Pr4NiIn (F-43m)

The starting structure is that of Dy4RhIn (F-43m), with Dy replaced by Pr, and Rh replaced by Ni.

VASP relaxed the atoms and the lattice in PBE, with PBE PAW potentials (Ni_pv, In_d, Pr_3), a 520 eV cutoff, Gaussian smearing of 0.1 eV and 3×3×3 k-points along the computed cell's own vectors. The spins are collinear and spin–orbit coupling is left out, so no moment has an orbital part. An atom's moment is the part within a sphere round it, so the atoms' moments needn't add up to the cell's.

Computing times, on virtual CPUs of a shared Intel Xeon server
Method | k-points | Work | Runs | Total CPU time
PBE (VASP) | 3×3×3 | 1 cell of 24 atoms, relaxed | 4 | 3.7 h
A total includes any relaxation, mostly from another method's geometry, and further runs for band edges, spin states, other properties or references, whose cells and meshes can differ.

The 4f electrons of Pr are frozen in the core, as in Pr³⁺, so no computed moment includes theirs. By Hund's rules the free ion has 3.2 μB, from spin and orbit together, and a crystal's field can lower that. The PBE formation energy is against the pure elements, each relaxed by the same method, and has no fitted corrections. In a test on known compounds, such values lay typically 0.05 eV per atom from measured enthalpies, and over 0.18 in one case of ten. It doesn't show whether the crystal is stable against other compounds.

Property | Method and value
Net spin moment of the 24-atom cell, without the 4f electrons of Pr | PBE gives 0.00 μB
Formation energy | PBE gives −0.286 eV/atom
Volume | PBE gives 29.23 Å³ per atom

In PBE the state given has no atom with a moment of 0.1 μB or more, and no gap or one of under 0.1 eV. Its spins started with sizes of 1.5 μB on Ni. The crystal was first relaxed from a start with parallel spins, and two other patterns of signs were then tried at that geometry. Both ended with much the same moments as the first. An order that wasn't tried may lie lower. The relaxation kept the symmetry of the atoms and their starting spins. Any distortions of under 0.02 Å were then averaged out.

The crystal is cubic (F-43m). Its 24-atom cell in fractional coordinates:
a, b, c = 9.973, 9.973, 9.973 Å; α, β, γ = 60°, 60°, 60°
Ni 0.9264 0.3579 0.3579
Ni 0.3579 0.3579 0.3579
Ni 0.3579 0.9264 0.3579
Ni 0.3579 0.3579 0.9264
In 0.9202 0.2394 0.9202
In 0.9202 0.9202 0.9202
In 0.9202 0.9202 0.2394
In 0.2394 0.9202 0.9202
Pr 0.6924 0.3076 0.3076
Pr 0.3076 0.3076 0.6924
Pr 0.6924 0.3076 0.6924
Pr 0.5634 0.5634 0.9366
Pr 0.1523 0.5431 0.1523
Pr 0.9366 0.5634 0.9366
Pr 0.5431 0.1523 0.1523
Pr 0.6924 0.6924 0.3076
Pr 0.9366 0.5634 0.5634
Pr 0.9366 0.9366 0.5634
Pr 0.5634 0.9366 0.9366
Pr 0.5634 0.9366 0.5634
Pr 0.1523 0.1523 0.5431
Pr 0.3076 0.6924 0.6924
Pr 0.3076 0.6924 0.3076
Pr 0.1523 0.1523 0.1523

Spin moments in μB, without the 4f electrons of Pr, in the same order of atoms:
PBE: 0.00 0.00 0.00 0.00 0.00 0.00 0.00 0.00 0.00 0.00 0.00 0.00 0.00 0.00 0.00 0.00 0.00 0.00 0.00 0.00 0.00 0.00 0.00 0.00